Relaxed structures: IrCo2

Films of IrCo2 with (001) faces were cut to different thicknesses. Each has the bulk's composition, and bare surfaces. Indices refer to the conventional cell of the ordered crystal (C2/c). On the hexagonal axes of the simpler crystal in which Co and Ir aren't told apart, (001) is of the type {0001}. The in-plane lattice was held at the bulk's, and all atoms relaxed.

The (001) surface of IrCo2 (C2/c), 4.2 Å film, spin-polarized, relaxed in PBE (GPAW):
6
Lattice="4.4959 -0.0006 0 -2.225 3.9067 0 0 0 15.0942" pbc="T T F"
Ir 2.612 0.649 6.531
Co 0.4 1.974 6.552
Co -1.837 3.232 6.552
Co 1.869 1.976 8.542
Co -0.369 3.234 8.543
Ir -0.356 0.653 8.564

The (001) surface of IrCo2 (C2/c), 6.3 Å film, spin-polarized, relaxed in PBE (GPAW):
9
Lattice="4.4959 -0.0006 0 -2.225 3.9067 0 0 0 17.1814" pbc="T T F"
Ir 2.604 0.648 6.53
Co 0.395 1.968 6.567
Co 2.651 3.232 6.56
Ir -0.367 0.657 8.591
Co 1.873 1.952 8.593
Co -0.35 3.244 8.589
Co 2.602 0.647 10.621
Co 0.396 1.968 10.614
Ir 2.652 3.234 10.652

The (001) surface of IrCo2 (C2/c), 8.3 Å film, spin-polarized, relaxed in PBE (GPAW):
12
Lattice="4.4959 -0.0006 0 -2.225 3.9067 0 0 0 19.2686" pbc="T T F"
Ir 2.614 0.645 6.518
Co 0.404 1.967 6.546
Co -1.837 3.232 6.553
Ir -0.37 0.673 8.596
Co 1.873 1.963 8.574
Co -0.352 3.25 8.563
Co 2.624 0.655 10.706
Co 0.4 1.943 10.694
Ir 2.642 3.232 10.673
Co 4.109 0.673 12.715
Co 1.868 1.938 12.722
Ir -0.342 3.261 12.75

The (001) surface of IrCo2 (C2/c), 10.4 Å film, spin-polarized, relaxed in PBE (GPAW):
15
Lattice="4.4959 -0.0006 0 -2.225 3.9067 0 0 0 21.3557" pbc="T T F"
Ir 2.612 0.641 6.511
Co 0.401 1.965 6.547
Co -1.839 3.232 6.557
Ir -0.372 0.669 8.593
Co 1.874 1.954 8.57
Co -0.349 3.247 8.565
Co 2.619 0.653 10.686
Co 0.393 1.947 10.67
Ir 2.632 3.237 10.678
Co 4.116 0.651 12.79
Co 1.892 1.943 12.786
Ir -0.338 3.263 12.762
Co 2.631 0.669 14.809
Ir 0.387 1.935 14.845
Co 2.615 3.256 14.799
